Crystal record: BaCaTi2O6 (R3m)

The starting structure is that of BaTiO3 (R3m), with 1/2 of the Ba replaced by Ca in one ordered arrangement.

Method
Quantum ESPRESSO relaxed the cell in PBEsol, with GBRV 1.5 ultrasoft PBEsol pseudopotentials, cutoffs of 40 Ry for the orbitals and 320 Ry for the density, and Gaussian smearing of 0.02 eV. That geometry also served for MS2 (VASP). A copy was also relaxed with the machine-learned potential MACE-MPA-0.

Computing times, on virtual CPUs of a shared server
Method | k-points | One run
PBEsol (Quantum ESPRESSO) | 5×5×5 | 2.9 min on 1 CPU
MS2 (VASP) | 5×5×5 | not given
MACE-MPA-0 | n/a | under 1 s on 1 CPU
One run is the wall time to compute the 10-atom cell from scratch, at fixed geometry with those k-points, plus any analysis of its bands, orbitals and charges, which differs between methods.

A machine-learned potential finds that this structure, once disturbed, distorts and gains at least 6 meV per atom.

Structure
{"space_group": "R3m (No. 160, hexagonal axes)", "abc_angstrom": [5.545, 5.545, 13.732], "angles": [90, 90, 120], "sites": [["O", "9b", 0.1694, 0.3388, 0.3219], ["O", "9b", 0.3352, 0.1676, 0.1594], ["Ca", "3a", 0, 0, 0.5192], ["Ti", "3a", 0, 0, 0.2531], ["Ti", "3a", 0, 0, 0.7548], ["Ba", "3a", 0, 0, 0.0001]]}

Properties
Band gap (eV): PBEsol gives 2.31, MS2 gives 2.64
Formation energy (eV/atom): PBEsol gives −3.204, MACE-MPA-0 gives −3.220
Volume per atom (Å³): PBEsol gives 12.19, MACE-MPA-0 gives 12.73
Harmonic-mean electron mass (m_e): PBEsol gives 0.952
Harmonic-mean hole mass (m_e): PBEsol gives 1.24

In PBEsol the gap is direct; the valence edge is mainly O p; the conduction edge is mainly Ti d.

Stability
At 0 K, MACE-MPA-0 finds it unstable, with imaginary vibration at the zone centre (down to 121i cm⁻¹).